Crystal record: BaPt3Ag2 (P6/mmm)

BaPt3Ag2 was modelled from BaPt3Cu2 (P6/mmm) by replacing Cu by Ag.

How was it computed?
The geometry is from r2SCAN (our DFT code, 500 eV cutoff) under symmetry constraints. Values from PBEsol (our DFT code), the machine-learned potential MACE-MPA-0 and OFR2 (VASP) follow a separate relaxation.

Computing times, on virtual CPUs of a shared AMD EPYC server
Method | k-points | One run
r2SCAN (our DFT code) | 8×8×9 | 44 s on 1 CPU
r2SCAN (GPAW) | 8×8×9 | not given
PBEsol (our DFT code) | 8×8×9 | 29 s on 1 CPU
rSCAN (GPAW) | 8×8×9 | not given
OFR2 (VASP) | 8×8×9 | not given
HSEsol (our DFT code) | 7×7×7 | 37 s on 6 CPUs
HSE06 (our DFT code) | 7×7×7 | 40 s on 6 CPUs
MACE-MPA-0 | n/a | under 1 s on 1 CPU
One run is the wall time to compute the 6-atom cell from scratch, at fixed geometry with those k-points, plus any analysis of its bands, orbitals and charges, which differs between methods.

OFR2 is an orbital-free form of r2SCAN, made for metals, which takes the density's Laplacian in place of the kinetic energy density. The density of states is a broadened average over interpolated bands, and can be 20% or more from the value at the Fermi level itself.

What does the calculation predict?
Property | r2SCAN | PBEsol | MACE-MPA-0 | OFR2
Formation energy (eV/atom) | −0.467 | −0.381 | −0.382 | −0.435
Volume per atom (Å³) | 20.20 | 19.62 | 20.76 | 19.75
Bulk modulus (GPa) | n/a | 133 | 102 | n/a
Density of states at E_F (states/eV per atom) | 0.30 | 0.35 | n/a | 0.33
Shear modulus (GPa) | n/a | 57 | 43 | n/a
Debye temperature from elasticity (K) | n/a | 256 | 224 | n/a
Highest phonon at Γ (cm⁻¹) | 206 | 214 | 180 | n/a

It has no band gap in r2SCAN. It has none in HSEsol or HSE06 either.

What is known of its stability?
At 0 K, r2SCAN finds no imaginary vibration at the zone centre.

Where are the atoms?
The crystal is hexagonal, P6/mmm (No. 191), with a = 5.574 Å, c = 4.504 Å. Its sites are Ag 2c (1/3, 2/3, 0); Ba 1a (0, 0, 0); Pt 3g (0, 1/2, 1/2).